Orthorhombic Co6AgRu2Al6 from first principles

This crystal was derived from Co2CuAl2 (Immm; itself made from Al by substitution) by replacing 33.3% of the Cu by Ag in an ordered pattern, then replacing Cu by Ru.

Method
Structure relaxed by PBEsol in the program VASP. Also run on that structure: r2SCAN (VASP). Relaxed separately: the machine-learned potential PET-OMat-S.

Computing times, on virtual CPUs of a shared Intel Xeon server
Method | k-points | One run
PBEsol (VASP) | 8×8×8 | not given
r2SCAN (VASP) | 8×8×8 | not given
PET-OMat-S | n/a | under 1 s on 1 CPU
PBEsol+DMFT (w2dynamics) | 10×10×10 | 14 min on 16 CPUs
One run is the wall time to compute the 15-atom cell from scratch, at fixed geometry with those k-points, plus any analysis of its bands, orbitals and charges, which differs between methods. DMFT's k-points and times are for primitive cells, which can have fewer atoms, and one run covers its bands and all the iterations of its loop.

Bulk Co6AgRu2Al6 was computed with parallel spins. At its relaxed geometry under PBEsol, one antiparallel start ends about 180 meV per magnetic atom higher, and no other order was tried. The k-mesh alone can make changes of about 3% in the density of states, so its trend here is hardly resolved.

Structure
The crystal is orthorhombic (Fmmm). Its primitive cell in POSCAR format:
Co6AgRu2Al6
1.0
2.8873 2.8873 0
2.8908 -5.7781 0
1.4436 1.4436 -7.3506
Al Co Ag Ru
6 6 1 2
Direct
0.6132 0 0.7736
0.9359 0.6559 0.7842
0.2799 0.3441 0.7842
0.7201 0.6559 0.2158
0.0641 0.3441 0.2158
0.3868 0 0.2264
0.5383 0.6678 0.5912
0.8705 0.3322 0.5912
0.208 0 0.584
0.792 0 0.416
0.1295 0.6678 0.4088
0.4617 0.3322 0.4088
0 0 0
0.3386 0.6772 0
0.6614 0.3228 0

Properties
Property | PBEsol | PET-OMat-S | r2SCAN
Formation energy (eV/atom) | −0.353 | −0.346 | n/a
Spin moment per atom (μB) | 0.49 | n/a | 0.56
Volume per atom (Å³) | 12.27 | 12.69 | n/a
Bulk modulus (GPa) | n/a | 162 | n/a

It has no band gap in PBEsol, and the states at the Fermi level are mainly Co d. Dynamical mean-field theory (PBEsol+DMFT in w2dynamics; U = 7.3 eV and J = 0.88 eV on Co d; U = 4.7 eV and J = 0.62 eV on Ru d) describes the paramagnet at 600 K. Such results depend on U and J. The paramagnet is a metal whose quasiparticles are damped, so its mass enhancement is rough. It has a mass enhancement of 2.4 and unscreened d moments of up to 0.7 μB.

Stability
At 0 K, PET-OMat-S finds no imaginary vibration in a supercell of 60 atoms.